Relaxed structures: Pb3O4

In Pb3O4, a fraction x of the Pb atoms was replaced by Sn. Every composition used one cell of 14 atoms with 6 of these sites, and the atoms and the lattice relaxed.

Pb3O4 (Pbam), relaxed in r2SCAN (VASP):
{"group": "Pbam", "cell": {"a": 6.908, "b": 9.963, "c": 3.455}, "sites": [["O", "4g", 0.1488, 0.1914, 0], ["O", "4h", 0.1587, 0.9087, 0.5], ["Pb", "2a", 0, 0, 0], ["Pb", "4h", 0.0007, 0.3103, 0.5]]}

SnPb5O8 (P2/m), relaxed in PBEsol (VASP):
{"group": "P2/m", "cell": {"a": 6.757, "b": 3.375, "c": 9.846, "beta": 90.37}, "sites": [["O", "2m", 0.1461, 0, 0.8171], ["O", "2m", 0.348, 0, 0.3042], ["O", "2n", 0.1598, 0.5, 0.0817], ["O", "2n", 0.3338, 0.5, 0.5909], ["Pb", "1g", 0.5, 0, 0.5], ["Pb", "2n", 0.0162, 0.5, 0.3071], ["Pb", "2n", 0.4872, 0.5, 0.8162], ["Sn", "1a", 0, 0, 0]]}

Sn3Pb3O8 (Pm), relaxed in PBEsol (VASP):
{"group": "Pm", "cell": {"a": 7.061, "b": 3.422, "c": 9.68, "beta": 90.83}, "sites": [["O", "1a", 0.1587, 0, 0.8147], ["O", "1a", 0.3479, 0, 0.3023], ["O", "1a", 0.6605, 0, 0.6942], ["O", "1a", 0.8494, 0, 0.1972], ["O", "1b", 0.1383, 0.5, 0.1113], ["O", "1b", 0.3648, 0.5, 0.6008], ["O", "1b", 0.6486, 0.5, 0.3922], ["O", "1b", 0.8446, 0.5, 0.9025], ["Pb", "1a", 0.5061, 0, 0.4965], ["Pb", "1a", 0.9957, 0, 0.0004], ["Pb", "1b", 0.035, 0.5, 0.6828], ["Sn", "1b", 0.4511, 0.5, 0.1839], ["Sn", "1b", 0.541, 0.5, 0.8101], ["Sn", "1b", 0.9581, 0.5, 0.3113]]}

Sn5PbO8 (P2/m), relaxed in PBEsol (VASP):
{"group": "P2/m", "cell": {"a": 7.17, "b": 3.322, "c": 9.556, "beta": 90.59}, "sites": [["O", "2m", 0.1545, 0, 0.8196], ["O", "2m", 0.3357, 0, 0.306], ["O", "2n", 0.1379, 0.5, 0.0959], ["O", "2n", 0.359, 0.5, 0.6097], ["Pb", "1g", 0.5, 0, 0.5], ["Sn", "1a", 0, 0, 0], ["Sn", "2n", 0.0572, 0.5, 0.6902], ["Sn", "2n", 0.4372, 0.5, 0.1809]]}

Sn3O4 (Pbam), relaxed in r2SCAN (VASP):
{"group": "Pbam", "cell": {"a": 7.52, "b": 9.405, "c": 3.242}, "sites": [["O", "4g", 0.1647, 0.1759, 0], ["O", "4h", 0.1288, 0.8999, 0.5], ["Sn", "2a", 0, 0, 0], ["Sn", "4h", 0.0929, 0.3164, 0.5]]}
